Relaxed structures: ScGaN2

Biaxial strain was applied to ScGaN2 in the (001) plane. Positive strain is tensile. Indices refer to the conventional cell of the ordered crystal (Cm). The atoms and the rest of the lattice relaxed, so that the only stress is the imposed one.

ScGaN2 (Cm), relaxed in LDA (VASP):
{"group": "Cm", "cell": {"a": 11.324, "b": 3.354, "c": 7.685, "beta": 96.9}, "sites": [["Ga", "2a", 0.1165, 0, 0.2261], ["Ga", "2a", 0.2272, 0.5, 0.945], ["Ga", "2a", 0.3883, 0, 0.2821], ["N", "2a", 0.0333, 0.5, 0.1647], ["N", "2a", 0.09, 0.5, 0.7685], ["N", "2a", 0.1643, 0, 0.4701], ["N", "2a", 0.2548, 0, 0.0827], ["N", "2a", 0.3653, 0.5, 0.8011], ["N", "2a", 0.3894, 0.5, 0.4088], ["Sc", "2a", 0.0276, 0, 0.6214], ["Sc", "2a", 0.2504, 0.5, 0.563], ["Sc", "2a", 0.4431, 0, 0.9164]]}

ScGaN2 (Cm), -0.75% biaxial strain in the (001) plane, relaxed in LDA (VASP):
{"group": "Cm", "cell": {"a": 11.24, "b": 3.329, "c": 7.719, "beta": 96.4}, "sites": [["Ga", "2a", 0.1174, 0, 0.2267], ["Ga", "2a", 0.2267, 0.5, 0.9447], ["Ga", "2a", 0.3888, 0, 0.2824], ["N", "2a", 0.0343, 0.5, 0.1635], ["N", "2a", 0.0906, 0.5, 0.7685], ["N", "2a", 0.1632, 0, 0.4692], ["N", "2a", 0.2564, 0, 0.082], ["N", "2a", 0.3658, 0.5, 0.7995], ["N", "2a", 0.3891, 0.5, 0.4089], ["Sc", "2a", 0.0259, 0, 0.6223], ["Sc", "2a", 0.2493, 0.5, 0.564], ["Sc", "2a", 0.4425, 0, 0.9181]]}

ScGaN2 (Cm), -1.5% biaxial strain in the (001) plane, relaxed in LDA (VASP):
{"group": "Cm", "cell": {"a": 11.155, "b": 3.303, "c": 7.753, "beta": 95.98}, "sites": [["Ga", "2a", 0.1184, 0, 0.2273], ["Ga", "2a", 0.2261, 0.5, 0.9445], ["Ga", "2a", 0.3893, 0, 0.2826], ["N", "2a", 0.0353, 0.5, 0.1623], ["N", "2a", 0.091, 0.5, 0.7684], ["N", "2a", 0.1623, 0, 0.4683], ["N", "2a", 0.2578, 0, 0.0816], ["N", "2a", 0.366, 0.5, 0.7984], ["N", "2a", 0.389, 0.5, 0.4091], ["Sc", "2a", 0.0243, 0, 0.623], ["Sc", "2a", 0.2484, 0.5, 0.5651], ["Sc", "2a", 0.4421, 0, 0.9195]]}

ScGaN2 (Cm), -2.25% biaxial strain in the (001) plane, relaxed in LDA (VASP):
{"group": "Cm", "cell": {"a": 11.07, "b": 3.278, "c": 7.789, "beta": 95.61}, "sites": [["Ga", "2a", 0.1193, 0, 0.228], ["Ga", "2a", 0.2254, 0.5, 0.9444], ["Ga", "2a", 0.3898, 0, 0.2826], ["N", "2a", 0.0362, 0.5, 0.1611], ["N", "2a", 0.0914, 0.5, 0.7683], ["N", "2a", 0.1614, 0, 0.4675], ["N", "2a", 0.2591, 0, 0.0812], ["N", "2a", 0.366, 0.5, 0.7974], ["N", "2a", 0.3888, 0.5, 0.4092], ["Sc", "2a", 0.023, 0, 0.6235], ["Sc", "2a", 0.2476, 0.5, 0.566], ["Sc", "2a", 0.4417, 0, 0.9207]]}

ScGaN2 (Cm), -2.25% biaxial strain in the (001) plane, other dimensions held, relaxed in LDA (VASP):
{"group": "Cm", "cell": {"a": 11.07, "b": 3.278, "c": 7.683, "beta": 96.74}, "sites": [["Ga", "2a", 0.1203, 0, 0.2264], ["Ga", "2a", 0.2268, 0.5, 0.9445], ["Ga", "2a", 0.3907, 0, 0.2827], ["N", "2a", 0.0365, 0.5, 0.1634], ["N", "2a", 0.0905, 0.5, 0.7688], ["N", "2a", 0.1605, 0, 0.469], ["N", "2a", 0.2587, 0, 0.0813], ["N", "2a", 0.3658, 0.5, 0.7982], ["N", "2a", 0.387, 0.5, 0.4081], ["Sc", "2a", 0.0233, 0, 0.623], ["Sc", "2a", 0.2474, 0.5, 0.565], ["Sc", "2a", 0.4425, 0, 0.9197]]}
